Monoclinic Hf5ZrS2 from first principles

Hf5ZrS2 was built from Zr3O (R-3c) by replacing 83.3% of the Zr by Hf in an ordered pattern, then replacing O by S.

r2SCAN: meta-GGA DFT (VASP), gave the structure
PBEsol: plane-wave DFT (VASP), relaxed for itself
SevenNet-0: machine-learned potential, relaxed for itself

Computing times, on virtual CPUs of a shared Intel Xeon server
Method | k-points | One run
r2SCAN (VASP) | 8×8×8 | not given
r2SCAN (GPAW) | 8×8×8 | 29 min on 8 CPUs
PBEsol (VASP) | 8×8×8 | not given
SevenNet-0 | n/a | under 1 s on 1 CPU
One run is the wall time to compute the 8-atom cell from scratch, at fixed geometry with those k-points, plus any analysis of its bands, orbitals and charges, which differs between methods.

The formation energy's elemental references include the S8 molecule. The density of states is a broadened average over interpolated bands, and can be 20% or more from the value at the Fermi level itself.

The crystal is monoclinic (C2). Its primitive cell in JSON:
{"lattice_angstrom": [[2.9484, 1.6688, 5.6216], [-2.8992, 1.6738, 5.5932], [0.0289, -3.3878, 5.6216]], "species": ["S", "S", "Hf", "Hf", "Hf", "Hf", "Hf", "Zr"], "fractional": [[0.4993, 0.5009, 0.4983], [0.0017, 0.9991, 0.0007], [0.0656, 0.436, 0.7482], [0.9332, 0.5649, 0.2519], [0.7518, 0.064, 0.4344], [0.2481, 0.9351, 0.5668], [0.4335, 0.75, 0.0665], [0.5667, 0.25, 0.9333]]}

Property | r2SCAN | PBEsol | SevenNet-0
Formation energy (eV/atom) | −0.724 | −0.714 | −0.648
Volume per atom (Å³) | 20.75 | 20.26 | 20.71
Density of states at E_F (states/eV per atom) | 0.62 | 0.63 | n/a

It has no band gap in r2SCAN, and the states at the Fermi level are mainly Hf d.

At 0 K, SevenNet-0 finds a vibration that is very soft or unstable.